Relaxed structures: MgSn5Te6

In MgSn5Te6, every Mg atom was replaced by Ca or Sr. Each began in the structure of MgSn5Te6, and the atoms and the lattice relaxed within its symmetry.

MgSn5Te6 (C2/m), relaxed in PBEsol:
{"group": "C2/m", "cell": {"a": 7.629, "b": 13.23, "c": 7.651, "beta": 109.46}, "sites": [["Mg", "2a", 0, 0, 0], ["Sn", "2d", 0, 0.5, 0.5], ["Sn", "4g", 0, 0.3335, 0], ["Sn", "4h", 0, 0.1674, 0.5], ["Te", "4i", 0.2406, 0, 0.7566], ["Te", "8j", 0.2419, 0.1609, 0.2425]]}

CaSn5Te6 (C2/m), relaxed in r2SCAN:
{"group": "C2/m", "cell": {"a": 7.821, "b": 13.552, "c": 7.826, "beta": 109.44}, "sites": [["Ca", "2a", 0, 0, 0], ["Sn", "2d", 0, 0.5, 0.5], ["Sn", "4g", 0, 0.3324, 0], ["Sn", "4h", 0, 0.1646, 0.5], ["Te", "4i", 0.2495, 0.5, 0.2484], ["Te", "8j", 0.2498, 0.1666, 0.2497]]}
